Computed properties of Li2CuBr3 (P-3m1)

Li2CuBr3 was derived from Ag2CuBr3 (P-3m1; itself made from AgBr by substitution) by replacing Ag by Li.

The geometry is from PBEsol (GPAW, 550 eV cutoff) under symmetry constraints. Single-point runs followed with the hybrid HSE06 (VASP). Values from the machine-learned potential PET-MAD-S 1.6 follow a separate relaxation.

Computing times, on virtual CPUs of a shared server
Method | k-points | One run
PBEsol (GPAW) | 9×9×3 | 38 s on 2 CPUs
r2SCAN+D3(BJ) (GPAW) | 9×9×3 | 1.8 min on 2 CPUs
HSE06 (VASP) | 5×5×2 | not given
PET-MAD-S 1.6 | n/a | under 1 s on 1 CPU
One run is the wall time to compute the 6-atom cell from scratch, at fixed geometry with those k-points, plus any analysis of its bands, orbitals and charges, which differs between methods.

A machine-learned potential finds that this structure, once disturbed, distorts and gains at least 53 meV per atom. The formation energy's elemental references include the Br2 molecule.

Method | Band gap (eV) | Formation energy (eV/atom) | Volume per atom (Å³) | Bulk modulus (GPa)
PBEsol | 1.99 | −1.171 | 19.49 | 38
HSE06 | 3.87 | n/a | n/a | n/a
PET-MAD-S 1.6 | n/a | −1.315 | 19.98 | n/a

In PBEsol the gap is nearly direct; the valence edge is mainly Cu d and Br p; the conduction edge is mainly Br s and Cu s.

At 0 K, PBEsol finds no imaginary vibration at the zone centre, though PET-MAD-S 1.6 finds a vibration that is very soft or unstable.

The crystal is trigonal (P-3m1). Its primitive cell in JSON:
{"lattice_angstrom": [[3.8225, 0.0, 0.0], [-1.9113, 3.3104, 0.0], [0.0, 0.0, 9.2392]], "species": ["Cu", "Br", "Br", "Br", "Li", "Li"], "fractional": [[0.0, 0.0, 0.5], [0.6667, 0.3333, 0.6583], [0.3333, 0.6667, 0.3417], [0.0, 0.0, 0.0], [0.3333, 0.6667, 0.831], [0.6667, 0.3333, 0.169]]}